Relaxed structures: Sn5Se3Te2

In Sn5Se3Te2, every Sn atom was replaced by Zn or Hg. Each began in the structure of Sn5Se3Te2, and the atoms and the lattice relaxed within its symmetry.

Zn5Se3Te2 (C2/m), unstable to distortion according to a learned potential, relaxed in PBEsol:
{"group": "C2/m", "cell": {"a": 12.946, "b": 3.771, "c": 9.516, "beta": 119.64}, "sites": [["Se", "2a", 0, 0, 0], ["Se", "4i", 0.1018, 0.5, 0.3954], ["Te", "4i", 0.1965, 0, 0.7931], ["Zn", "2c", 0, 0, 0.5], ["Zn", "4i", 0.0802, 0.5, 0.8892], ["Zn", "4i", 0.1876, 0, 0.3044]]}

Hg5Se3Te2 (C2/m), unstable to distortion according to a learned potential, relaxed in PBEsol:
{"group": "C2/m", "cell": {"a": 13.69, "b": 4.071, "c": 10.112, "beta": 119.28}, "sites": [["Hg", "2c", 0, 0, 0.5], ["Hg", "4i", 0.0885, 0.5, 0.8955], ["Hg", "4i", 0.1938, 0, 0.3057], ["Se", "2a", 0, 0, 0], ["Se", "4i", 0.1018, 0.5, 0.3948], ["Te", "4i", 0.1975, 0, 0.7929]]}

Zn5Se3Te2 (C2/m), held on the lattice of Sn5Se3Te2, relaxed in r2SCAN:
{"group": "C2/m", "cell": {"a": 14.38, "b": 4.355, "c": 10.717, "beta": 119.43}, "sites": [["Se", "2a", 0, 0, 0], ["Se", "4i", 0.1304, 0.5, 0.3736], ["Te", "4i", 0.154, 0, 0.7554], ["Zn", "2c", 0, 0, 0.5], ["Zn", "4i", 0.0593, 0.5, 0.7828], ["Zn", "4i", 0.1102, 0, 0.2491]]}

Zn5Se3Te2 (C2/m), held on the lattice of Sn5Se3Te2, relaxed in PBEsol:
{"group": "C2/m", "cell": {"a": 14.207, "b": 4.303, "c": 10.567, "beta": 119.44}, "sites": [["Se", "2a", 0, 0, 0], ["Se", "4i", 0.1359, 0.5, 0.3797], ["Te", "4i", 0.152, 0, 0.761], ["Zn", "2c", 0, 0, 0.5], ["Zn", "4i", 0.0556, 0.5, 0.794], ["Zn", "4i", 0.1157, 0, 0.2543]]}
